Relaxed structures: PbSnSeTe

In PbSnSeTe, a fraction x of the Se atoms was replaced by S. Every composition used one cell of 8 atoms with 2 of these sites, and the atoms and the lattice relaxed.

PbSnSeTe (P2/m), relaxed in optB88-vdW (VASP):
{"group": "P2/m", "cell": {"a": 7.718, "b": 4.456, "c": 7.719, "beta": 109.44}, "sites": [["Pb", "2m", 0.2443, 0, 0.2321], ["Se", "1b", 0, 0.5, 0], ["Se", "1d", 0.5, 0, 0], ["Sn", "2n", 0.2556, 0.5, 0.7653], ["Te", "1c", 0, 0, 0.5], ["Te", "1h", 0.5, 0.5, 0.5]]}

PbSnSeTe (P2/m), relaxed in GAM (VASP):
{"group": "P2/m", "cell": {"a": 7.972, "b": 4.601, "c": 7.973, "beta": 109.45}, "sites": [["Pb", "2m", 0.2446, 0, 0.2323], ["Se", "1b", 0, 0.5, 0], ["Se", "1d", 0.5, 0, 0], ["Sn", "2n", 0.2552, 0.5, 0.762], ["Te", "1c", 0, 0, 0.5], ["Te", "1h", 0.5, 0.5, 0.5]]}

PbSnSeTe (P2/m), relaxed in SCAN (VASP):
{"group": "P2/m", "cell": {"a": 7.652, "b": 4.42, "c": 7.655, "beta": 109.46}, "sites": [["Pb", "2m", 0.2443, 0, 0.2318], ["Se", "1b", 0, 0.5, 0], ["Se", "1d", 0.5, 0, 0], ["Sn", "2n", 0.2554, 0.5, 0.764], ["Te", "1c", 0, 0, 0.5], ["Te", "1h", 0.5, 0.5, 0.5]]}

Pb2Sn2SeSTe2 (P2/m), unstable to distortion according to a learned potential, relaxed in PBEsol (our DFT code):
{"group": "P2/m", "cell": {"a": 7.511, "b": 4.356, "c": 7.523, "beta": 109.46}, "sites": [["Pb", "2m", 0.2278, 0, 0.2486], ["S", "1c", 0, 0, 0.5], ["Se", "1b", 0, 0.5, 0], ["Sn", "2n", 0.2281, 0.5, 0.738], ["Te", "1d", 0.5, 0, 0], ["Te", "1h", 0.5, 0.5, 0.5]]}

Pb2Sn2SeSTe2 (P2/m), unstable to distortion according to a learned potential, relaxed in optB88-vdW (VASP):
{"group": "P2/m", "cell": {"a": 7.648, "b": 4.426, "c": 7.655, "beta": 109.38}, "sites": [["Pb", "2m", 0.2278, 0, 0.2487], ["S", "1c", 0, 0, 0.5], ["Se", "1b", 0, 0.5, 0], ["Sn", "2n", 0.2291, 0.5, 0.7386], ["Te", "1d", 0.5, 0, 0], ["Te", "1h", 0.5, 0.5, 0.5]]}

Pb2Sn2SeSTe2 (P2/m), unstable to distortion according to a learned potential, relaxed in GAM (VASP):
{"group": "P2/m", "cell": {"a": 7.88, "b": 4.566, "c": 7.889, "beta": 109.29}, "sites": [["Pb", "2m", 0.251, 0, 0.2269], ["S", "1d", 0.5, 0, 0], ["Se", "1b", 0, 0.5, 0], ["Sn", "2n", 0.2591, 0.5, 0.7665], ["Te", "1c", 0, 0, 0.5], ["Te", "1h", 0.5, 0.5, 0.5]]}

Pb2Sn2SeSTe2 (P2/m), unstable to distortion according to a learned potential, relaxed in SCAN (VASP):
{"group": "P2/m", "cell": {"a": 7.585, "b": 4.393, "c": 7.589, "beta": 109.39}, "sites": [["Pb", "2m", 0.2273, 0, 0.2492], ["S", "1c", 0, 0, 0.5], ["Se", "1b", 0, 0.5, 0], ["Sn", "2n", 0.2308, 0.5, 0.7395], ["Te", "1d", 0.5, 0, 0], ["Te", "1h", 0.5, 0.5, 0.5]]}

Pb2Sn2SeSTe2 (P2/m), unstable to distortion according to a learned potential, relaxed in LDA (CP2K):
{"group": "P2/m", "cell": {"a": 7.425, "b": 4.307, "c": 7.445, "beta": 109.51}, "sites": [["Pb", "2m", 0.2287, 0, 0.2478], ["S", "1c", 0, 0, 0.5], ["Se", "1b", 0, 0.5, 0], ["Sn", "2n", 0.2274, 0.5, 0.7379], ["Te", "1d", 0.5, 0, 0], ["Te", "1h", 0.5, 0.5, 0.5]]}

PbSnSTe (P2/m), unstable to distortion according to a learned potential, relaxed in GAM (VASP):
{"group": "P2/m", "cell": {"a": 7.81, "b": 4.506, "c": 7.822, "beta": 109.45}, "sites": [["Pb", "2m", 0.2411, 0, 0.2203], ["S", "1b", 0, 0.5, 0], ["S", "1d", 0.5, 0, 0], ["Sn", "2n", 0.2589, 0.5, 0.7696], ["Te", "1c", 0, 0, 0.5], ["Te", "1h", 0.5, 0.5, 0.5]]}

PbSnSTe (P2/m), unstable to distortion according to a learned potential, relaxed in SCAN (VASP):
{"group": "P2/m", "cell": {"a": 7.523, "b": 4.345, "c": 7.534, "beta": 109.47}, "sites": [["Pb", "2m", 0.2209, 0, 0.2408], ["S", "1b", 0, 0.5, 0], ["S", "1c", 0, 0, 0.5], ["Sn", "2n", 0.2278, 0.5, 0.741], ["Te", "1d", 0.5, 0, 0], ["Te", "1h", 0.5, 0.5, 0.5]]}

PbSnSTe (P2/m), unstable to distortion according to a learned potential, relaxed in LDA (CP2K):
{"group": "P2/m", "cell": {"a": 7.353, "b": 4.268, "c": 7.395, "beta": 109.55}, "sites": [["Pb", "2m", 0.2223, 0, 0.2408], ["S", "1b", 0, 0.5, 0], ["S", "1c", 0, 0, 0.5], ["Sn", "2n", 0.2241, 0.5, 0.7408], ["Te", "1d", 0.5, 0, 0], ["Te", "1h", 0.5, 0.5, 0.5]]}
